Crystal record: ErIrGe3 (I4mm)

This crystal was modelled from YIrSi3 (I4mm) by replacing Y by Er, then replacing Si by Ge.

How was it computed?
Structure relaxed by PBEsol in the program VASP. Also run on that structure: PBEsol+SOC (VASP). Relaxed separately: the machine-learned potential MACE-MPA-0.

Computing times, on virtual CPUs of a shared Intel Xeon server
Method | k-points | One run
PBEsol (VASP) | 10×10×10 | 1.7 min on 16 CPUs
PBEsol+SOC (VASP) | 10×10×10 | 17 min on 16 CPUs
r2SCAN (VASP) | 10×10×10 | 16 min on 16 CPUs
MACE-MPA-0 | n/a | under 1 s on 1 CPU
One run is the wall time to compute the 5-atom cell from scratch, at fixed geometry with those k-points, plus any analysis of its bands, orbitals and charges, which differs between methods.

PBEsol: Without U the 4f levels lie too near the Fermi level. PBEsol+SOC: Without U the 4f levels lie too near the Fermi level; the spins' axis needn't be the easy one; such a functional's orbital moments tend to be too small, by 30 to 50% in metallic Fe and Co and several times over in CoO; the orbital moments and any gap depend on which of an open shell's states the run finds, which needn't be the lowest. The spins were started parallel, and another order may lie lower. The k-mesh alone can make changes of about 3% in the density of states, so its trend here is hardly resolved.

Where are the atoms?
The crystal is tetragonal (I4mm). Its primitive cell in POSCAR format:
ErIrGe3
1.0
0 3.0664 -3.0664
0 3.0664 3.0664
4.9963 -3.0664 0
Ge Er Ir
3 1 1
Direct
0.4196 0.4196 0.8392
0.7637 0.2637 0.5274
0.2637 0.7637 0.5274
0.0002 0.0002 0.0003
0.6552 0.6552 0.3104

What does the calculation predict?
Method | Formation energy (eV/atom) | Spin moment per atom (μB) | Volume per atom (Å³) | Bulk modulus (GPa)
PBEsol | −0.625 | 0.49 | 18.79 | n/a
PBEsol+SOC | n/a | 0.46 | n/a | n/a
MACE-MPA-0 | −0.532 | n/a | 19.25 | 113

It has no band gap in PBEsol, and the states at the Fermi level are mainly Er f. OFR2 in the program VASP has no result, as it failed a test of convergence.

What is known of its stability?
At 0 K, MACE-MPA-0 finds no imaginary vibration in a supercell of 40 atoms.